Computed properties of PtZr3SSe7 (P3m1)

PtZr3SSe7 was modelled from HfZr3SSe7 (P3m1; itself made from ZrSe2 by substitution) by replacing Hf by Pt.

Method
We optimised the atoms and lattice with plane-wave r2SCAN+D3(BJ) in our DFT code, keeping the symmetry. For comparison we relaxed it with the hybrid HSE06+D3(BJ) (VASP) and rVV10 (our DFT code).

Computing times, on virtual CPUs of a shared AMD EPYC server
Method | k-points | One run
r2SCAN+D3(BJ) (our DFT code) | 9×9×1 | 68 s on 1 CPU
rVV10 (our DFT code) | 9×9×1 | 42 s on 1 CPU
r2SCAN+rVV10 (VASP) | 9×9×1 | not given
TM (VASP) | 9×9×1 | not given
HSE06+D3(BJ) (VASP) | 4×4×1 | not given
One run is the wall time to compute the 12-atom cell from scratch, at fixed geometry with those k-points, plus any analysis of its bands, orbitals and charges, which differs between methods. Semilocal runs correct the energies, forces and stresses of HSE06+D3(BJ) (VASP) for a coarse k-mesh, and a single run's time leaves them out.

Spin-orbit coupling is left out of the properties listed below, though the crystal holds Pt. The formation energy's elemental references include the S8 molecule. HSE06+D3(BJ) (VASP): In tests on layered crystals, this functional made a layer's own lattice about 1% too small, and put the layers about 3% too close. The HSE06+D3(BJ) k-mesh is coarse, which can put its gap about 0.05 eV off.

Structure
data_PtZr3SSe7
_symmetry_space_group_name_H-M 'P3m1'
_symmetry_Int_Tables_number 156
_cell_length_a 3.748
_cell_length_b 3.748
_cell_length_c 23.772
_cell_angle_alpha 90
_cell_angle_beta 90
_cell_angle_gamma 120
loop_
_atom_site_label
_atom_site_fract_x
_atom_site_fract_y
_atom_site_fract_z
S1 0.3333 0.6667 0.0543
Se1 0.6667 0.3333 0.1808
Se2 0.6667 0.3333 0.4414
Se3 0.3333 0.6667 0.3139
Se4 0.6667 0.3333 0.6974
Se5 0.3333 0.6667 0.5747
Se6 0.6667 0.3333 0.9287
Se7 0.3333 0.6667 0.8055
Zr1 0 0 0.9964
Zr2 0 0 0.2474
Zr3 0 0 0.508
Pt1 0 0 0.7515

Properties
Property | r2SCAN+D3(BJ) | HSE06+D3(BJ) | rVV10
Band gap (eV) | 0.31 | 0.21 | 0.03
Formation energy (eV/atom) | −1.329 | −1.313 | −1.120
Volume per atom (Å³) | 24.10 | 22.52 | 24.70
Bulk modulus (GPa) | n/a | n/a | 38

In r2SCAN+D3(BJ) the valence edge is mainly Se p; the conduction edge is mainly Zr d. The tight-binding model GFN1-xTB has no result, as it relaxes the crystal to another structure.

Stability
At 0 K, r2SCAN+D3(BJ) finds no imaginary vibration at the zone centre.